Crystal record: GdFe4B (P6/mmm)

The starting structure is Materials Project mp-1102349.

VASP relaxed the atoms and the lattice in PBE+U, with PBE PAW potentials (B, Fe_pv, Gd), a 520 eV cutoff, Gaussian smearing of 0.1 eV, U = 6 eV on Gd f and 6×6×4 k-points along the computed cell's own vectors. The spins are collinear and spin–orbit coupling is left out, so no moment has an orbital part. An atom's moment is the part within a sphere round it, so the atoms' moments needn't add up to the cell's. In a test, such moments on V to Ni lay typically 0.2 to 0.4 μB from measured ordered moments. In a test, a search of spin orders like the one below ended with antiparallel spins for three in four known antiferromagnets, and with parallel ones for seven in eight ferromagnets.

Computing times, on virtual CPUs of a shared server
Method | k-points | Work | Runs | Total CPU time
PBE+U (VASP) | 6×6×4 | 1 cell of 12 atoms, relaxed | 4 | 8.3 h
A total includes any relaxation, mostly from another method's geometry, and further runs for band edges, spin states, other properties or references, whose cells and meshes can differ.

The PBE+U formation energy is against the pure elements, each relaxed by the same method, and has no fitted corrections. In a test on known compounds, such values lay typically 0.05 eV per atom from measured enthalpies, and over 0.18 in one case of ten. It doesn't show whether the crystal is stable against other compounds.

The crystal is hexagonal, P6/mmm (No. 191), with a = 5.091 Å, c = 7.040 Å. These and the sites are of the conventional cell, and the computed one has 12 atoms.

Element | Site | Position | Spin moment in PBE+U (μB)
B | 2d | 1/3, 2/3, 1/2 | −0.12
Fe | 2c | 1/3, 2/3, 0 | 2.53
Fe | 6i | 0, 1/2, 0.2871 | 1.98
Gd | 1a | 0, 0, 0 | −7.06
Gd | 1b | 0, 0, 1/2 | −7.06

Property | Method and value
Net spin moment of the 12-atom cell | PBE+U gives 1.13 μB
Formation energy | PBE+U gives −0.209 eV/atom
Volume | PBE+U gives 13.17 Å³ per atom

In PBE+U the state given has antiparallel spins that don't cancel, and no gap or one of under 0.1 eV. Its spins started with sizes of 3 μB on Fe and 7 μB on Gd. The crystal was first relaxed from a start with the spin of Gd opposed to those of the 3d metals, and one other pattern of signs was then tried at that geometry. The first state is the one given. The other had parallel spins, with a net moment of 29.55 μB for this cell, and lay 51 meV per atom of Fe or Gd above it. An order that wasn't tried may lie lower. The relaxation kept the symmetry of the atoms and their starting spins. Any distortions of under 0.02 Å were then averaged out.